Relaxed structures: Cu2GeS3

In Cu2GeS3, one S atom in 15 (next to 3 Cu and 1 Ge) was replaced by N, Se or Sb. All runs used one cell of 30 atoms, in which the atoms and the lattice relaxed.

N substituting for S (next to 3 Cu and 1 Ge) in Cu2GeS3 (Imm2), 1 in 15, relaxed in r2SCAN:
30
Lattice="5.5109 -5.4969 -2.6281 -5.5093 -5.5039 2.6462 -7.3467 0.0097 -5.274" pbc="T T T"
S -3.667 -5.5 -6.678
Cu -3.619 -7.335 -5.28
Cu -3.686 -3.671 -5.303
Cu -7.298 -3.634 -5.273
S -9.213 -7.348 -4.002
S -5.488 -7.344 -3.995
S -1.757 -7.337 -3.999
S -9.201 -3.634 -4.036
S -5.495 -0.038 -3.994
S -5.488 -3.604 -3.923
S -1.872 -3.612 -3.935
Ge 1.844 -5.668 -2.935
Ge -9.198 -5.481 -2.814
Ge -5.52 -5.5 -2.78
Ge -1.831 -5.495 -2.772
Cu -1.836 -9.167 -2.657
Cu -5.549 -9.166 -2.63
Cu -2.134 -1.956 -2.371
Cu -5.211 -1.935 -2.371
S -3.677 -9.203 -1.355
S 0.04 -9.146 -1.384
S -7.378 -5.552 -1.358
S 0.025 -5.5 -1.388
S -0.071 -1.849 -1.386
S -3.686 -5.452 -1.341
N -3.67 -1.712 -1.224
Cu -3.666 -3.325 -0.135
Cu -3.721 -7.357 -0.03
Cu -0.007 -7.344 -0.012
Ge -5.494 -5.501 2.469

N substituting for S (next to 3 Cu and 1 Ge) in Cu2GeS3 (Imm2), 1 in 15, relaxed in PBEsol:
30
Lattice="5.4943 -5.4598 -2.6007 -5.4927 -5.4647 2.6144 -7.3245 0.0076 -5.2149" pbc="T T T"
S -3.662 -5.468 -6.579
Cu -3.61 -7.291 -5.221
Cu -3.679 -3.653 -5.233
Cu -7.282 -3.617 -5.21
S -9.184 -7.325 -3.971
S -5.471 -7.323 -3.964
S -1.751 -7.313 -3.971
S -9.181 -3.591 -4.012
S -5.477 -3.559 -3.889
S -1.868 -3.567 -3.904
S -5.476 -0.052 -3.903
Ge 1.839 -5.641 -2.904
Ge -9.17 -5.446 -2.776
Ge -5.505 -5.466 -2.742
Ge -1.827 -5.461 -2.739
Cu -5.532 -9.108 -2.595
Cu -1.823 -9.11 -2.624
Cu -5.211 -1.863 -2.382
Cu -2.111 -1.882 -2.385
S -3.663 -9.119 -1.352
S 0.05 -9.062 -1.388
S -0.074 -1.858 -1.384
S -7.358 -5.528 -1.301
S 0.031 -5.465 -1.349
S -3.674 -5.406 -1.294
N -3.659 -1.725 -1.243
Cu -3.655 -3.334 -0.172
Cu -3.709 -7.299 -0.027
Cu -0.005 -7.295 -0.009
Ge -5.474 -5.465 2.447

N substituting for S (next to 3 Cu and 1 Ge) in Cu2GeS3 (Imm2), 1 in 15, relaxed in HSE06:
30
Lattice="5.4902 -5.5362 -2.6626 -5.4872 -5.5559 2.7104 -7.3189 0.0247 -5.3743" pbc="T T T"
S -3.644 -5.508 -6.835
Cu -3.595 -7.358 -5.38
Cu -3.656 -3.667 -5.407
Cu -7.247 -3.628 -5.374
S -9.185 -7.366 -4.05
S -9.143 -3.666 -4.087
S -5.463 -7.368 -4.049
S -1.741 -7.362 -4.046
S -1.861 -3.651 -3.96
S -5.453 -3.638 -3.963
Ge 1.835 -5.671 -2.959
Ge -9.164 -5.505 -2.887
Ge -5.494 -5.536 -2.852
Ge -1.825 -5.536 -2.826
Cu -5.538 -9.224 -2.672
Cu -1.849 -9.239 -2.714
Cu -5.129 -2.101 -2.298
Cu -2.181 -2.105 -2.302
S -7.345 -5.572 -1.463
S -10.974 -5.548 -1.452
S 0.01 -9.242 -1.37
S -3.671 -5.515 -1.416
S 0.021 -5.532 -1.439
S -0.076 -1.835 -1.398
S -3.669 -9.308 -1.348
N -3.652 -1.696 -1.149
Cu -3.71 -7.42 -0.034
Cu -0.013 -7.391 -0.009
Cu -3.657 -3.29 -0.02
Ge -5.476 -5.543 2.501

Se substituting for S (next to 3 Cu and 1 Ge) in Cu2GeS3 (Imm2), 1 in 15, relaxed in r2SCAN:
30
Lattice="5.6446 -5.5754 -2.6476 -5.6445 -5.5747 2.6464 -7.5258 -0.0005 -5.2936" pbc="T T T"
S -3.766 -5.563 -6.649
Cu -3.784 -7.426 -5.297
Cu -3.753 -3.705 -5.287
S -9.394 -7.438 -3.994
S -5.654 -7.443 -4.001
S -1.911 -7.449 -4
S -9.407 -3.71 -3.981
S -5.65 -3.718 -4.031
S -1.864 -3.72 -4.021
Ge -9.399 -5.578 -2.792
Ge -5.64 -5.571 -2.817
Ge -1.878 -5.578 -2.812
Ge 1.878 -5.534 -2.783
Cu -5.758 -1.859 -2.726
Cu -1.766 -1.857 -2.72
Cu -5.622 -9.288 -2.648
Cu -1.888 -9.287 -2.639
S -11.299 -5.561 -1.378
S -7.501 -5.561 -1.373
S -3.758 -5.59 -1.382
S -0.015 -5.562 -1.363
Se -3.764 -1.917 -1.395
S -3.76 -9.253 -1.342
S -0.015 -9.28 -1.345
S 0.027 -1.864 -1.339
Cu -3.745 -7.419 0.018
Cu 0 -7.425 -0.004
Cu -0.022 -3.712 0.005
Cu -3.767 -3.823 0.073
Ge -5.656 -5.566 2.497

Se substituting for S (next to 3 Cu and 1 Ge) in Cu2GeS3 (Imm2), 1 in 15, relaxed in PBEsol:
30
Lattice="5.6384 -5.54 -2.6165 -5.6385 -5.5394 2.6149 -7.5182 -0.0008 -5.232" pbc="T T T"
S -3.764 -5.529 -6.547
Cu -7.517 -7.378 -5.232
Cu -3.782 -7.38 -5.231
Cu -3.75 -3.681 -5.224
S -9.384 -7.413 -3.969
S -5.649 -7.419 -3.973
S -1.912 -7.425 -3.974
S -9.397 -3.665 -3.954
S -5.644 -3.672 -4.005
S -1.863 -3.675 -3.995
Ge -9.389 -5.544 -2.753
Ge -5.633 -5.536 -2.778
Ge -1.875 -5.543 -2.774
Ge 1.875 -5.498 -2.743
Cu -5.751 -1.848 -2.691
Cu -1.765 -1.847 -2.683
Cu -5.618 -9.229 -2.614
Cu -1.886 -9.228 -2.605
Se -3.76 -1.926 -1.397
S -3.756 -9.173 -1.348
S -0.016 -9.198 -1.349
S -3.754 -5.556 -1.342
S -11.288 -5.525 -1.34
S -7.492 -5.525 -1.333
S -0.014 -5.527 -1.323
S 0.028 -1.875 -1.343
Cu -3.74 -7.374 0.021
Cu -0.02 -3.688 0.009
Cu -3.764 -3.798 0.08
Ge -5.652 -5.531 2.473

Se substituting for S (next to 3 Cu and 1 Ge) in Cu2GeS3 (Imm2), 1 in 15, relaxed in HSE06:
30
Lattice="5.6133 -5.6122 -2.6922 -5.6134 -5.6116 2.6907 -7.4844 -0.0007 -5.3828" pbc="T T T"
S -3.745 -5.599 -6.808
Cu -3.762 -7.467 -5.387
Cu -3.733 -3.736 -5.379
S -5.619 -3.767 -4.067
S -1.855 -3.768 -4.057
S -9.343 -7.464 -4.029
S -5.623 -7.47 -4.037
S -1.899 -7.475 -4.035
S -9.356 -3.758 -4.017
Ge -9.349 -5.615 -2.852
Ge -5.611 -5.61 -2.877
Ge -1.866 -5.614 -2.873
Ge 1.868 -5.576 -2.848
Cu -5.723 -1.864 -2.771
Cu -1.757 -1.862 -2.765
Cu -5.589 -9.356 -2.693
Cu -1.879 -9.355 -2.684
S -3.74 -5.626 -1.455
S -11.235 -5.599 -1.445
S -7.462 -5.598 -1.443
S -0.014 -5.598 -1.434
Se -3.742 -1.913 -1.392
S -0.014 -9.364 -1.338
S -3.739 -9.336 -1.329
S 0.025 -1.852 -1.327
Cu -3.727 -7.458 0.017
Cu 0.001 -7.467 -0.007
Cu -0.023 -3.745 0.003
Cu -3.746 -3.854 0.064
Ge -5.625 -5.602 2.527

Sb substituting for S (next to 3 Cu and 1 Ge) in Cu2GeS3 (Imm2), 1 in 15, relaxed in r2SCAN:
30
Lattice="5.6645 -5.6231 -2.6664 -5.6634 -5.6179 2.6578 -7.5505 -0.0034 -5.3212" pbc="T T T"
S -3.803 -5.582 -6.663
Cu -3.802 -7.479 -5.333
Cu -3.744 -3.714 -5.313
S -5.678 -3.778 -4.11
S -1.834 -3.789 -4.078
S -9.407 -7.481 -3.999
S -5.676 -7.499 -4.032
S -1.935 -7.521 -4.019
S -9.465 -3.75 -3.97
Ge -9.416 -5.628 -2.764
Ge -5.641 -5.619 -2.844
Ge -1.86 -5.632 -2.818
Ge 1.872 -5.568 -2.828
Cu -5.908 -1.906 -2.836
Cu -1.629 -1.905 -2.816
Cu -5.593 -9.354 -2.682
Cu -1.913 -9.351 -2.634
Sb -3.775 -2.07 -1.531
S -0.016 -9.339 -1.359
S -3.754 -5.683 -1.413
S -11.372 -5.6 -1.394
S -7.451 -5.6 -1.369
S -0.049 -5.569 -1.356
S -3.769 -9.273 -1.31
S 0.032 -1.852 -1.302
Cu -0.002 -7.466 -0.018
Cu -0.062 -3.714 0.026
Cu -3.756 -7.459 0.086
Cu -3.782 -3.918 0.126
Ge -5.724 -5.562 2.543

Sb substituting for S (next to 3 Cu and 1 Ge) in Cu2GeS3 (Imm2), 1 in 15, relaxed in PBEsol:
30
Lattice="5.6663 -5.5827 -2.6331 -5.6655 -5.5753 2.6194 -7.5542 -0.0059 -5.2517" pbc="T T T"
S -3.824 -5.544 -6.555
Cu -3.814 -7.425 -5.265
Cu -7.615 -3.692 -5.219
Cu -3.749 -3.687 -5.247
S -5.678 -3.727 -4.078
S -1.839 -3.741 -4.051
S -5.713 -11.14 -3.985
S -5.681 -7.467 -3.996
S -1.95 -7.494 -3.99
S -9.406 -7.444 -3.973
S -9.471 -3.697 -3.943
Ge -5.643 -5.576 -2.799
Ge -1.853 -5.594 -2.781
Ge 1.868 -5.534 -2.784
Cu -5.925 -1.891 -2.803
Cu -1.616 -1.898 -2.781
Ge -9.418 -5.587 -2.712
Cu -5.596 -9.287 -2.644
Cu -1.911 -9.288 -2.599
Sb -3.778 -2.076 -1.537
S -0.013 -9.235 -1.372
S -3.749 -5.641 -1.374
S -3.769 -9.189 -1.318
S -7.451 -5.559 -1.32
S -0.037 -5.525 -1.315
S 0.041 -1.858 -1.301
Ge -0.065 -11.094 -0.118
Cu 0.003 -7.404 -0.017
Cu -3.75 -7.399 0.081
Cu -3.784 -3.925 0.131

Sb substituting for S (next to 3 Cu and 1 Ge) in Cu2GeS3 (Imm2), 1 in 15, relaxed in HSE06:
30
Lattice="5.5989 -5.6605 -2.7163 -5.5978 -5.6593 2.7162 -7.4634 0.0008 -5.4301" pbc="T T T"
S -3.731 -5.615 -6.831
Cu -3.729 -7.515 -5.428
Cu -3.695 -3.743 -5.425
S -5.609 -3.829 -4.155
S -5.605 -7.526 -4.083
S -1.87 -7.544 -4.052
S -1.814 -3.841 -4.119
S -9.313 -7.51 -4.043
S -9.346 -3.802 -4
Ge -5.583 -5.659 -2.924
Ge -1.84 -5.666 -2.879
Ge 1.856 -5.611 -2.904
Cu -5.832 -1.904 -2.914
Cu -1.604 -1.898 -2.903
Ge -9.313 -5.67 -2.848
Cu -5.515 -9.419 -2.728
Cu -1.907 -9.42 -2.677
S -3.729 -5.721 -1.492
S -11.223 -5.635 -1.459
S -7.394 -5.632 -1.453
Sb -3.722 -2.089 -1.529
S -0.05 -5.608 -1.422
S -0.024 -9.441 -1.341
S -3.728 -9.349 -1.279
S -0.008 -1.837 -1.284
Cu -0.007 -7.513 -0.022
Cu -0.067 -3.759 0.017
Cu -3.746 -7.499 0.095
Cu -3.734 -3.928 0.138
Ge -5.653 -5.604 2.587
